Relaxed structures: FeAsS

Films of FeAsS with (001) faces were cut to different thicknesses. Each has the bulk's composition, and bare surfaces. The in-plane lattice was held at the bulk's, and all atoms relaxed.

FeAsS (P21/c), relaxed in PBEsol (GPAW):
{"group": "P2_1/c", "cell": {"a": 5.672, "b": 5.605, "c": 5.696, "beta": 112.15}, "sites": [["As", "4e", 0.3535, 0.1327, 0.1278], ["Fe", "4e", 0.2122, 0.509, 0.2028], ["S", "4e", 0.1524, 0.6333, 0.8221]]}

The (001) surface of FeAsS (P21/c), 5.3 Å film, relaxed in PBEsol (GPAW) (doubtful):
12
Lattice="5.6722 0 0 0 5.6046 0 0 0 16.9179" pbc="T T F"
As 1.82 0.858 6.802
S 4.63 2.101 6.775
Fe 3.856 0.171 7.434
Fe 0.887 2.79 7.354
S 0.166 4.872 7.445
As 3.018 3.656 7.456
S 3.355 0.733 9.473
As 0.502 1.949 9.462
Fe 5.337 5.433 9.484
Fe 2.633 2.815 9.564
S 4.562 3.504 10.142
As 1.7 4.747 10.116

The (001) surface of FeAsS (P21/c), 7.9 Å film, relaxed in PBEsol (GPAW) (doubtful):
18
Lattice="5.6722 0 0 0 5.6046 0 0 0 19.5492" pbc="T T F"
As 1.79 0.799 6.733
S 4.507 2.054 6.777
Fe 0.788 2.786 7.092
Fe 3.812 0.114 7.441
S 0.135 4.832 7.44
As 2.917 3.568 7.605
As 0.654 2.023 9.222
S 3.383 0.748 9.412
Fe 5.374 5.542 9.537
Fe 2.742 2.74 10.012
S 4.733 3.551 10.137
As 1.79 4.825 10.327
As 5.199 0.766 11.944
S 2.309 2.029 12.109
Fe 4.304 2.916 12.109
Fe 1.656 5.588 12.457
As 0.654 3.601 12.816
S 3.609 4.856 12.772

The (001) surface of FeAsS (P21/c), 10.5 Å film, relaxed in PBEsol (GPAW) (doubtful):
24
Lattice="5.6722 0 0 0 5.6046 0 0 0 22.1804" pbc="T T F"
As 1.772 0.803 6.72
S 4.482 2.058 6.78
Fe 0.767 2.789 7.065
Fe 3.792 0.119 7.437
S 0.111 4.833 7.422
As 2.89 3.573 7.631
As 0.658 2.037 9.203
S 3.37 0.756 9.406
Fe 5.364 5.541 9.529
Fe 2.748 2.756 10.014
S 4.753 3.547 10.154
As 1.793 4.866 10.399
As 5.247 0.738 11.782
S 2.287 2.058 12.026
Fe 4.292 2.849 12.166
Fe 1.676 0.063 12.652
S 3.671 4.848 12.775
As 0.71 3.568 12.977
As 4.15 2.031 14.55
Fe 3.248 5.486 14.744
S 1.257 0.771 14.758
Fe 0.601 2.815 15.115
S 2.558 3.546 15.401
As 5.268 4.802 15.46
